Crystal record: Li3CuAgO4 (Cm)

This crystal was derived from Li3Cu2O4 (C2/m) by replacing 50% of the Cu by Ag in an ordered pattern.

How was it computed?
VASP relaxed the cell in PBEsol, with PBE PAW potentials (Li_sv, O, Cu, Ag), a 520 eV cutoff, Gaussian smearing of 0.1 eV. A copy was also relaxed with the machine-learned potential MACE-MPA-0.

Computing times, on virtual CPUs of a shared Intel Xeon server
Method | k-points | One run
PBEsol (VASP) | 12×12×12 | not given
MACE-MPA-0 | n/a | under 1 s on 1 CPU
PBEsol+DMFT (w2dynamics) | 12×12×12 | 20 min on 8 CPUs
One run is the wall time to compute the 9-atom cell from scratch, at fixed geometry with those k-points, plus any analysis of its bands, orbitals and charges, which differs between methods. DMFT's k-points and times are for primitive cells, which can have fewer atoms, and one run covers its bands and all the iterations of its loop.

The density of states is a broadened average over interpolated bands, and can be 20% or more from the value at the Fermi level itself. The spins were started parallel, and another order may lie lower.

Where are the atoms?
The crystal is monoclinic (Cm). Its primitive cell in fractional coordinates:
a, b, c = 2.855, 5.374, 6.752 Å; α, β, γ = 71.64°, 102.21°, 105.4°
Li 0.0286 0.0398 0.0174
Li 0.64 0.9005 0.3795
Li 0.3527 0.0643 0.6411
O 0.7327 0.789 0.6764
O 0.2439 0.1694 0.3184
O 0.5574 0.2839 0.8308
O 0.4524 0.7532 0.1516
Ag 0.8456 0.4627 0.2285
Cu 0.1468 0.5373 0.7564

What does the calculation predict?
Property | PBEsol | MACE-MPA-0
Formation energy (eV/atom) | −1.178 | −1.239
Spin moment per atom (μB) | 0.06 | n/a
Volume per atom (Å³) | 10.43 | 10.99
Bulk modulus (GPa) | n/a | 64
Density of states within 0.4 eV of E_F (states/eV per atom) | 0.34 | n/a

It has no band gap in PBEsol, and the states at the Fermi level are mainly O p and Ag d. Dynamical mean-field theory (PBEsol+DMFT in w2dynamics; U = 9.4 eV and J = 0.98 eV on Cu d; a static U of 8 eV on O p) describes the paramagnet at 600 K. Such results depend on U and J, and some true Mott insulators stay metals. The paramagnet is a metal whose quasiparticles are damped, so its mass enhancement is rough. It has a mass enhancement of 6.1 and no large unscreened d moment.

What is known of its stability?
At 0 K, MACE-MPA-0 finds no imaginary vibration in a supercell of 36 atoms.